Relaxed structures: HfZrTi2O8

Films of HfZrTi2O8 were cut with (010) or (100) faces. Each has the bulk's composition, and bare surfaces. Indices refer to the conventional cell of the ordered crystal (Imm2). On the tetragonal axes of the simpler crystal in which Hf and Zr aren't told apart, (010) is of the type {100} and (100) is of the type {100}. The in-plane lattice was held at the bulk's, and all atoms relaxed.

The (010) surface of HfZrTi2O8 (Imm2), 10.1 Å film, relaxed in r2SCAN (VASP):
36
Lattice="6.1992 0 0 0 6.6754 0 0 0 22.3851" pbc="T T F"
O 3.026 3.338 6.533
O 0.116 3.338 6.639
Ti 1.652 3.338 7.625
O 1.661 1.249 7.735
O 4.554 1.235 7.651
O 1.661 5.427 7.735
O 4.554 5.44 7.651
Hf 4.667 3.338 7.755
Zr 0.011 0 7.904
Ti 3.097 0 8.029
O 3.04 3.338 9.127
O 6.094 3.338 9.273
O 3.149 0 9.879
O 6.136 0 9.876
Hf 1.534 0 11.193
Ti 4.664 0 11.193
O 4.682 1.918 11.193
O 1.462 2.019 11.193
Ti 0.033 3.338 11.193
Zr 3.126 3.338 11.193
O 1.462 4.656 11.193
O 4.682 4.757 11.193
O 3.149 0 12.506
O 6.136 0 12.509
O 6.094 3.338 13.112
O 3.04 3.338 13.259
Ti 3.097 0 14.356
Zr 0.011 0 14.482
Hf 4.667 3.338 14.63
O 1.661 1.249 14.65
O 4.554 1.235 14.735
O 1.661 5.427 14.65
O 4.554 5.44 14.735
Ti 1.652 3.338 14.76
O 0.116 3.338 15.746
O 3.026 3.338 15.853

The (010) surface of HfZrTi2O8 (Imm2), 10.1 Å film, relaxed in PBE (VASP):
36
Lattice="6.2179 0 0 0 6.7365 0 0 0 22.3851" pbc="T T F"
O 3.045 3.368 6.476
O 0.125 3.368 6.61
O 4.576 1.245 7.61
Ti 1.682 3.368 7.576
O 4.576 5.492 7.61
O 1.667 1.256 7.689
Hf 4.691 3.368 7.732
O 1.667 5.481 7.689
Zr 0.013 0 7.883
Ti 3.106 0 7.999
O 3.031 3.368 9.105
O 6.06 3.368 9.288
O 3.152 0 9.857
O 6.158 0 9.866
Hf 1.544 0 11.193
Ti 4.679 0 11.193
O 4.669 1.92 11.193
O 1.469 2.04 11.193
Ti 0.061 3.368 11.193
Zr 3.157 3.368 11.193
O 1.469 4.697 11.193
O 4.669 4.817 11.193
O 3.152 0 12.528
O 6.158 0 12.52
O 6.06 3.368 13.097
O 3.031 3.368 13.28
Ti 3.106 0 14.386
Zr 0.013 0 14.502
O 1.667 1.256 14.696
Hf 4.691 3.368 14.653
O 1.667 5.481 14.696
O 4.576 1.245 14.775
Ti 1.682 3.368 14.809
O 4.576 5.492 14.775
O 0.125 3.368 15.775
O 3.045 3.368 15.909

The (100) surface of HfZrTi2O8 (Imm2), 10.1 Å film, relaxed in r2SCAN (VASP):
36
Lattice="6.693 0 0 0 6.1992 0 0 0 22.3809" pbc="T T F"
O 0 1.446 6.55
O 0 4.779 6.629
O 2.128 3.021 7.639
O 4.565 3.021 7.639
Ti 0 0.079 7.665
O 2.102 0.085 7.749
O 4.591 0.085 7.749
Zr 0 3.113 7.736
Hf 3.346 4.655 7.923
Ti 3.346 1.544 8.015
O 0 1.486 9.15
O 0 4.599 9.268
O 3.346 1.63 9.863
O 3.346 4.565 9.868
Hf 0 1.575 11.19
O 1.407 3.119 11.19
Ti 3.346 3.113 11.19
O 5.286 3.119 11.19
Ti 0 4.679 11.19
O 1.311 6.134 11.19
O 5.382 6.134 11.19
Zr 3.346 6.193 11.19
O 3.346 1.63 12.517
O 3.346 4.565 12.513
O 0 4.599 13.113
O 0 1.486 13.231
Ti 3.346 1.544 14.366
Hf 3.346 4.655 14.458
O 2.102 0.085 14.632
O 4.591 0.085 14.632
Zr 0 3.113 14.645
Ti 0 0.079 14.715
O 2.128 3.021 14.742
O 4.565 3.021 14.742
O 0 1.446 15.83
O 0 4.779 15.752

The (100) surface of HfZrTi2O8 (Imm2), 10.1 Å film, relaxed in PBE (VASP):
36
Lattice="6.7521 0 0 0 6.2179 0 0 0 22.3809" pbc="T T F"
O 0 1.466 6.494
O 0 4.8 6.6
Ti 0 0.112 7.612
O 2.145 3.033 7.6
O 4.607 3.033 7.6
O 2.123 0.09 7.702
O 4.629 0.09 7.702
Zr 0 3.14 7.714
Hf 3.376 4.67 7.899
Ti 3.376 1.549 7.988
O 0 1.473 9.125
O 0 4.553 9.279
O 3.376 1.623 9.845
O 3.376 4.585 9.859
Hf 0 1.599 11.19
O 1.438 3.104 11.19
Ti 3.376 3.122 11.19
O 5.314 3.104 11.19
Ti 0 4.722 11.19
O 1.323 6.149 11.19
O 5.429 6.149 11.19
Zr 3.376 6.216 11.19
O 3.376 1.623 12.536
O 3.376 4.585 12.522
O 0 4.553 13.102
O 0 1.473 13.256
Ti 3.376 1.549 14.393
Hf 3.376 4.67 14.482
O 2.123 0.09 14.679
O 4.629 0.09 14.679
Zr 0 3.14 14.666
Ti 0 0.112 14.769
O 2.145 3.033 14.781
O 4.607 3.033 14.781
O 0 4.8 15.781
O 0 1.466 15.887
